Relaxed structures: Cd3S2Se

Films of Cd3S2Se with (010) faces were cut to different thicknesses. Each has the bulk's composition, and bare surfaces. Indices refer to the conventional cell of the ordered crystal (Fdd2). On the cubic axes of the simpler crystal in which S and Se aren't told apart, (010) is of the type {110}. The in-plane lattice was held at the bulk's, and all atoms relaxed.

Cd3S2Se (Fdd2), relaxed in HSE06:
{"group": "Fdd2", "cell": {"a": 8.445, "b": 25.337, "c": 11.935}, "sites": [["Cd", "16b", 0.0003, 0.2535, 0.5001], ["Cd", "16b", 0.007, 0.4186, 0.9961], ["Cd", "16b", 0.0071, 0.0827, 0.9935], ["S", "8a", 0, 0, 0.3711], ["S", "8a", 0, 0, 0.8711], ["S", "16b", 0.0005, 0.3342, 0.3718], ["Se", "16b", 0.0006, 0.168, 0.3719]]}

The (010) surface of Cd3S2Se (Fdd2), 6.3 Å film, relaxed in HSE06:
12
Lattice="7.3102 0.0002 0 -2.4323 6.8937 0 0 0 17.2265" pbc="T T F"
Se 0.035 2.561 6.272
S 2.523 5.974 6.482
Cd 7.172 0.073 6.899
Cd 2.324 3.552 6.899
S 3.823 2.468 8.613
Cd -1.046 3.326 8.601
S -1.048 5.914 8.613
Cd 1.393 6.773 8.626
Cd 7.195 0.106 10.328
Cd 2.301 3.52 10.328
S 0.084 2.527 10.745
Se 2.474 6.008 10.955

The (010) surface of Cd3S2Se (Fdd2), 6.3 Å film, relaxed in PBEsol:
12
Lattice="7.2346 0 0 -2.4073 6.8224 0 0 0 17.2265" pbc="T T F"
Se 0.028 2.54 6.277
S 2.486 5.92 6.472
Cd 7.087 0.079 6.954
Cd 2.29 3.525 6.953
S 3.802 2.429 8.613
Cd -1.014 3.277 8.603
S -1.019 5.84 8.613
Cd 1.4 6.688 8.623
Cd 7.111 0.113 10.273
Cd 2.265 3.49 10.273
S 0.072 2.509 10.755
Se 2.441 5.951 10.95

The (010) surface of Cd3S2Se (Fdd2), 6.3 Å film, relaxed in r2SCAN:
12
Lattice="7.2996 -0.0004 0 -2.4293 6.8835 0 0 0 17.2265" pbc="T T F"
Se 0.032 2.56 6.262
S 2.514 5.968 6.474
Cd 7.156 0.079 6.92
Cd 2.313 3.55 6.92
S 3.827 2.457 8.613
Cd -1.033 3.313 8.597
S -1.037 5.899 8.613
Cd 1.402 6.755 8.63
Cd 7.177 0.108 10.306
Cd 2.292 3.521 10.306
S 0.079 2.526 10.752
Se 2.467 6.001 10.964

The (010) surface of Cd3S2Se (Fdd2), 12.5 Å film, relaxed in HSE06:
24
Lattice="7.3102 0.0002 0 -2.4323 6.8937 0 0 0 23.4944" pbc="T T F"
Se 0.008 2.59 6.271
S 2.483 5.995 6.359
Cd 7.075 0.12 6.958
Cd 2.256 3.624 6.997
Cd 1.269 6.861 8.388
Cd -1.13 3.388 8.512
S -1.112 5.957 8.603
S 3.764 2.512 8.65
S 0.099 2.521 10.634
Se 2.526 5.964 10.608
Cd -2.288 6.858 10.703
Cd 2.538 3.309 10.776
Cd -1.117 3.308 12.718
Cd 1.367 6.858 12.792
S 3.755 2.521 12.861
Se -1.129 5.964 12.887
S 0.109 2.511 14.844
S 2.543 5.957 14.892
Cd 2.525 3.388 14.983
Cd -2.386 6.861 15.107
Cd 3.42 0.12 16.536
Cd 5.911 3.624 16.497
S -1.172 5.995 17.135
Se 3.663 2.59 17.223

The (010) surface of Cd3S2Se (Fdd2), 12.5 Å film, relaxed in PBEsol:
24
Lattice="7.2346 0 0 -2.4073 6.8224 0 0 0 23.4944" pbc="T T F"
Se 0.004 2.568 6.308
S 2.45 5.937 6.384
Cd 6.982 0.131 7.054
Cd 2.217 3.601 7.093
Cd 1.261 6.786 8.408
Cd -1.11 3.347 8.54
S -1.092 5.889 8.646
S 3.735 2.479 8.694
S 0.102 2.492 10.639
Se 2.502 5.899 10.607
Cd -2.258 6.785 10.72
Cd 2.514 3.269 10.793
Cd -1.103 3.269 12.702
Cd 1.359 6.785 12.774
S 3.72 2.492 12.855
Se -1.115 5.899 12.887
S 0.118 2.479 14.8
S 2.525 5.889 14.849
Cd 2.508 3.347 14.954
Cd -2.356 6.786 15.086
Cd 3.365 0.131 16.44
Cd 5.834 3.601 16.402
S -1.168 5.937 17.11
Se 3.621 2.568 17.186

The (010) surface of Cd3S2Se (Fdd2), 12.5 Å film, relaxed in r2SCAN:
24
Lattice="7.2996 -0.0004 0 -2.4293 6.8835 0 0 0 23.4944" pbc="T T F"
Se 0.007 2.588 6.269
S 2.474 5.988 6.35
Cd 7.051 0.129 6.994
Cd 2.24 3.628 7.033
Cd 1.269 6.85 8.383
Cd -1.124 3.379 8.51
S -1.107 5.945 8.614
S 3.764 2.505 8.664
S 0.103 2.514 10.628
Se 2.526 5.952 10.599
Cd -2.279 6.844 10.713
Cd 2.537 3.3 10.786
Cd -1.112 3.3 12.708
Cd 1.371 6.844 12.782
S 3.753 2.514 12.866
Se -1.124 5.952 12.895
S 0.114 2.505 14.831
S 2.543 5.944 14.88
Cd 2.526 3.379 14.984
Cd -2.381 6.85 15.112
Cd 3.401 0.129 16.501
Cd 5.89 3.628 16.461
S -1.176 5.989 17.144
Se 3.656 2.588 17.225

The (010) surface of Cd3S2Se (Fdd2), 18.8 Å film, relaxed in HSE06:
36
Lattice="7.3102 0.0002 0 -2.4323 6.8937 0 0 0 29.7623" pbc="T T F"
Se -0.024 2.609 6.25
S 2.456 6.015 6.324
Cd 7.052 0.134 6.917
Cd 2.233 3.641 6.945
Cd 1.25 6.873 8.362
Cd -1.148 3.401 8.503
S 3.742 2.527 8.594
S -1.134 5.973 8.561
S 0.069 2.541 10.633
Se 2.496 5.986 10.59
Cd -2.319 6.88 10.646
Cd 2.508 3.33 10.7
S 3.744 2.529 12.77
Cd -1.131 3.313 12.76
Se -1.132 5.967 12.812
Cd 1.353 6.875 12.804
Cd 2.48 3.42 14.801
S 0.081 2.529 14.881
S 2.524 5.973 14.881
Cd -2.393 6.864 14.961
Se 3.745 2.529 16.95
Cd -1.062 3.411 17.003
S -1.133 5.969 16.992
Cd 1.284 6.777 16.958
S 0.065 2.537 19.129
Cd 2.489 3.345 19.116
Cd -2.299 6.868 19.062
Se 2.503 5.995 19.173
S 3.739 2.53 21.201
S -1.131 5.971 21.169
Cd -1.15 3.398 21.26
Cd 1.252 6.875 21.4
Cd 7.058 0.13 22.818
Cd 2.227 3.646 22.845
S 2.462 6.023 23.439
Se -0.03 2.601 23.513

The (010) surface of Cd3S2Se (Fdd2), 18.8 Å film, relaxed in PBEsol:
36
Lattice="7.2346 0 0 -2.4073 6.8224 0 0 0 29.7623" pbc="T T F"
Se -0.031 2.588 6.32
S 2.421 5.958 6.381
Cd 6.958 0.145 7.044
Cd 2.192 3.618 7.072
Cd 1.242 6.798 8.418
Cd -1.128 3.359 8.568
S -1.115 5.904 8.634
S 3.713 2.494 8.668
Se 2.471 5.922 10.626
S 0.069 2.514 10.677
Cd 2.483 3.291 10.746
Cd -2.292 6.808 10.691
S 3.708 2.501 12.793
Cd -1.117 3.274 12.781
Se -1.118 5.902 12.837
Cd 1.344 6.803 12.824
Cd 2.454 3.384 14.798
S 0.081 2.502 14.881
S 2.5 5.909 14.881
Cd -2.368 6.794 14.964
Se 3.71 2.501 16.925
Cd 1.273 6.703 16.938
Cd -1.045 3.375 16.981
S -1.118 5.904 16.969
Cd -2.271 6.797 19.016
S 0.066 2.509 19.086
Cd 2.466 3.307 19.071
Se 2.478 5.933 19.137
S 3.71 2.498 21.129
S -1.111 5.902 21.095
Cd -1.129 3.357 21.194
Cd 1.244 6.8 21.345
Cd 6.965 0.14 22.691
Cd 2.185 3.624 22.718
Se -0.038 2.579 23.442
S 2.428 5.968 23.382

The (010) surface of Cd3S2Se (Fdd2), 18.8 Å film, relaxed in r2SCAN:
36
Lattice="7.2996 -0.0004 0 -2.4293 6.8835 0 0 0 29.7623" pbc="T T F"
Se -0.029 2.609 6.254
S 2.445 6.01 6.319
Cd 7.027 0.143 6.955
Cd 2.215 3.647 6.982
Cd 1.25 6.861 8.364
Cd -1.142 3.392 8.51
S 3.74 2.521 8.608
S -1.13 5.96 8.575
S 0.07 2.536 10.638
Se 2.494 5.975 10.589
Cd 2.505 3.322 10.709
Cd -2.313 6.867 10.657
S 3.741 2.523 12.774
Cd -1.126 3.305 12.761
Se -1.128 5.955 12.819
Cd 1.355 6.862 12.804
Cd 2.477 3.413 14.798
S 0.082 2.524 14.881
S 2.522 5.962 14.881
Cd -2.389 6.853 14.964
Se 3.743 2.523 16.943
Cd -1.056 3.404 17.001
S -1.128 5.957 16.988
Cd 1.286 6.763 16.959
S 0.067 2.532 19.125
Cd 2.489 3.337 19.106
Cd -2.293 6.857 19.053
Se 2.5 5.985 19.173
S 3.738 2.524 21.187
S -1.126 5.959 21.155
Cd -1.144 3.39 21.252
Cd 1.251 6.863 21.399
Cd 7.033 0.139 22.78
Cd 2.209 3.651 22.807
S 2.451 6.019 23.444
Se -0.035 2.6 23.509
